Relaxed structures: SnZnSe2

In SnZnSe2, every Zn atom was replaced by Mg, Cd or Hg. Each began in the structure of SnZnSe2, and the atoms and the lattice relaxed within its symmetry.

SnZnSe2 (P63mc), relaxed in LDA (GPAW):
{"group": "P6_3mc", "cell": {"a": 3.916, "c": 14.934}, "sites": [["Se", "2b", "1/3", "2/3", 0.5698], ["Se", "2b", "1/3", "2/3", 0.8502], ["Sn", "2b", "1/3", "2/3", 0.1748], ["Zn", "2b", "1/3", "2/3", 0.4051]]}

SnCdSe2 (P63mc), relaxed in r2SCAN+rVV10 (our DFT code):
{"group": "P6_3mc", "cell": {"a": 4.154, "c": 15.605}, "sites": [["Cd", "2b", "1/3", "2/3", 0.4076], ["Se", "2b", "1/3", "2/3", 0.5791], ["Se", "2b", "1/3", "2/3", 0.8385], ["Sn", "2b", "1/3", "2/3", 0.1748]]}

SnCdSe2 (P63mc), relaxed in rVV10 (our DFT code):
{"group": "P6_3mc", "cell": {"a": 4.235, "c": 15.791}, "sites": [["Cd", "2b", "1/3", "2/3", 0.4078], ["Se", "2b", "1/3", "2/3", 0.5796], ["Se", "2b", "1/3", "2/3", 0.8374], ["Sn", "2b", "1/3", "2/3", 0.1752]]}

SnCdSe2 (P63mc), relaxed in LDA (GPAW):
{"group": "P6_3mc", "cell": {"a": 4.082, "c": 15.214}, "sites": [["Cd", "2b", "1/3", "2/3", 0.408], ["Se", "2b", "1/3", "2/3", 0.5789], ["Se", "2b", "1/3", "2/3", 0.8354], ["Sn", "2b", "1/3", "2/3", 0.1777]]}

SnHgSe2 (P63mc), relaxed in r2SCAN+rVV10 (our DFT code):
{"group": "P6_3mc", "cell": {"a": 4.151, "c": 15.64}, "sites": [["Hg", "2b", "1/3", "2/3", 0.4094], ["Se", "2b", "1/3", "2/3", 0.5799], ["Se", "2b", "1/3", "2/3", 0.835], ["Sn", "2b", "1/3", "2/3", 0.1757]]}

SnHgSe2 (P63mc), relaxed in rVV10 (our DFT code):
{"group": "P6_3mc", "cell": {"a": 4.246, "c": 15.83}, "sites": [["Hg", "2b", "1/3", "2/3", 0.4097], ["Se", "2b", "1/3", "2/3", 0.5811], ["Se", "2b", "1/3", "2/3", 0.8327], ["Sn", "2b", "1/3", "2/3", 0.1765]]}

SnHgSe2 (P63mc), relaxed in LDA (GPAW):
{"group": "P6_3mc", "cell": {"a": 4.072, "c": 15.302}, "sites": [["Hg", "2b", "1/3", "2/3", 0.4107], ["Se", "2b", "1/3", "2/3", 0.5802], ["Se", "2b", "1/3", "2/3", 0.8294], ["Sn", "2b", "1/3", "2/3", 0.1797]]}

SnCdSe2 (P63mc), held on the lattice of SnZnSe2, relaxed in r2SCAN+rVV10 (our DFT code):
{"group": "P6_3mc", "cell": {"a": 3.978, "c": 15.39}, "sites": [["Cd", "2b", "1/3", "2/3", 0.4108], ["Se", "2b", "1/3", "2/3", 0.5781], ["Se", "2b", "1/3", "2/3", 0.8314], ["Sn", "2b", "1/3", "2/3", 0.1797]]}

SnCdSe2 (P63mc), held on the lattice of SnZnSe2, relaxed in rVV10 (our DFT code):
{"group": "P6_3mc", "cell": {"a": 4.064, "c": 15.53}, "sites": [["Cd", "2b", "1/3", "2/3", 0.4105], ["Se", "2b", "1/3", "2/3", 0.5786], ["Se", "2b", "1/3", "2/3", 0.8311], ["Sn", "2b", "1/3", "2/3", 0.1797]]}

SnCdSe2 (P63mc), held on the lattice of SnZnSe2, relaxed in LDA (GPAW):
{"group": "P6_3mc", "cell": {"a": 3.916, "c": 14.934}, "sites": [["Cd", "2b", "1/3", "2/3", 0.4107], ["Se", "2b", "1/3", "2/3", 0.5782], ["Se", "2b", "1/3", "2/3", 0.8291], ["Sn", "2b", "1/3", "2/3", 0.182]]}
